Relaxed structures: CaS

In CaS, every Ca atom was replaced by Mg or Sr. Each began in the structure of CaS, and the atoms and the lattice relaxed within its symmetry.

CaS (Fm-3m), relaxed in revPBE (ABINIT):
{"group": "Fm-3m", "cell": {"a": 5.767}, "sites": [["Ca", "4a", 0, 0, 0], ["S", "4b", 0, 0, 0.5]]}

CaS (Fm-3m), relaxed in LAK (VASP):
{"group": "Fm-3m", "cell": {"a": 5.711}, "sites": [["Ca", "4a", 0, 0, 0], ["S", "4b", 0, 0, 0.5]]}

CaS (Fm-3m), relaxed in PBE (CP2K):
{"group": "Fm-3m", "cell": {"a": 5.733}, "sites": [["Ca", "4a", 0, 0, 0], ["S", "4b", 0, 0, 0.5]]}

MgS (Fm-3m), relaxed in revPBE (ABINIT):
{"group": "Fm-3m", "cell": {"a": 5.269}, "sites": [["Mg", "4a", 0, 0, 0], ["S", "4b", 0, 0, 0.5]]}

MgS (Fm-3m), relaxed in PBE (CP2K):
{"group": "Fm-3m", "cell": {"a": 5.272}, "sites": [["Mg", "4a", 0, 0, 0], ["S", "4b", 0, 0, 0.5]]}

SrS (Fm-3m), relaxed in revPBE (ABINIT):
{"group": "Fm-3m", "cell": {"a": 6.113}, "sites": [["S", "4b", 0, 0, 0.5], ["Sr", "4a", 0, 0, 0]]}

SrS (Fm-3m), relaxed in LAK (VASP):
{"group": "Fm-3m", "cell": {"a": 6.08}, "sites": [["S", "4b", 0, 0, 0.5], ["Sr", "4a", 0, 0, 0]]}

SrS (Fm-3m), relaxed in PBE (CP2K):
{"group": "Fm-3m", "cell": {"a": 6.089}, "sites": [["S", "4b", 0, 0, 0.5], ["Sr", "4a", 0, 0, 0]]}

SrS (Fm-3m), held on the lattice of CaS, relaxed in PBEsol (GPAW):
{"group": "Fm-3m", "cell": {"a": 5.642}, "sites": [["S", "4b", 0, 0, 0.5], ["Sr", "4a", 0, 0, 0]]}

SrS (Fm-3m), held on the lattice of CaS, relaxed in revPBE (ABINIT):
{"group": "Fm-3m", "cell": {"a": 5.768}, "sites": [["S", "4b", 0, 0, 0.5], ["Sr", "4a", 0, 0, 0]]}

SrS (Fm-3m), held on the lattice of CaS, relaxed in LAK (VASP):
{"group": "Fm-3m", "cell": {"a": 5.711}, "sites": [["S", "4b", 0, 0, 0.5], ["Sr", "4a", 0, 0, 0]]}

SrS (Fm-3m), held on the lattice of CaS, relaxed in PBE (CP2K):
{"group": "Fm-3m", "cell": {"a": 5.733}, "sites": [["S", "4b", 0, 0, 0.5], ["Sr", "4a", 0, 0, 0]]}
